Relaxed structures: Pd5Ni

Films of Pd5Ni with (10-10) faces were cut to different thicknesses. Each has the bulk's composition, and bare surfaces. Indices refer to the conventional cell of the ordered crystal (P-3m1). On the cubic axes of the simpler crystal in which Ni and Pd aren't told apart, (10-10) is of the type {211}. The in-plane lattice was held at the bulk's, and all atoms relaxed.

The (10-10) surface of Pd5Ni (P-3m1), 4.8 Å film, spin-polarized, relaxed in PBE:
12
Lattice="2.7646 0 0 0 13.3454 0 0 0 16.9903" pbc="T T F"
Pd 0 8.777 6.637
Pd 0 1.91 6.801
Pd 1.382 6.577 7.311
Ni 1.382 13.273 7.522
Pd 0 11.158 7.791
Pd 0 4.334 7.934
Pd 1.382 9.011 9.056
Pd 1.382 2.187 9.199
Ni 0 0.073 9.468
Pd 0 6.769 9.679
Pd 1.382 11.435 10.189
Pd 1.382 4.569 10.353

The (10-10) surface of Pd5Ni (P-3m1), 7.2 Å film, spin-polarized, relaxed in PBE:
18
Lattice="2.7646 0 0 0 13.3454 0 0 0 19.3845" pbc="T T F"
Pd 0 8.813 6.539
Pd 0 1.891 6.736
Pd 1.382 6.577 7.293
Ni 1.382 13.282 7.635
Pd 0 11.169 7.87
Pd 0 4.328 8.011
Pd 1.382 8.92 8.909
Pd 1.382 2.112 9.093
Ni 0 0 9.692
Pd 0 6.673 9.692
Pd 1.382 11.234 10.292
Pd 1.382 4.425 10.475
Pd 0 9.018 11.373
Pd 0 2.177 11.515
Ni 1.382 0.064 11.75
Pd 1.382 6.768 12.092
Pd 0 11.455 12.649
Pd 0 4.533 12.845

The (10-10) surface of Pd5Ni (P-3m1), 9.6 Å film, spin-polarized, relaxed in PBE:
24
Lattice="2.7646 0 0 0 13.3454 0 0 0 21.7787" pbc="T T F"
Pd 0 8.802 6.524
Pd 0 1.856 6.737
Pd 1.382 6.56 7.283
Ni 1.382 13.275 7.715
Pd 0 11.166 7.888
Pd 0 4.318 8.022
Pd 1.382 8.909 8.873
Pd 1.382 2.102 9.079
Pd 0 6.628 9.689
Ni 0 0.004 9.813
Pd 1.382 11.244 10.319
Pd 1.382 4.388 10.522
Pd 0 8.957 11.257
Pd 0 2.101 11.46
Ni 1.382 13.341 11.965
Pd 1.382 6.718 12.09
Pd 0 11.244 12.7
Pd 0 4.436 12.906
Pd 1.382 9.028 13.757
Pd 1.382 2.179 13.891
Ni 0 0.071 14.064
Pd 0 6.785 14.496
Pd 1.382 11.49 15.042
Pd 1.382 4.543 15.255
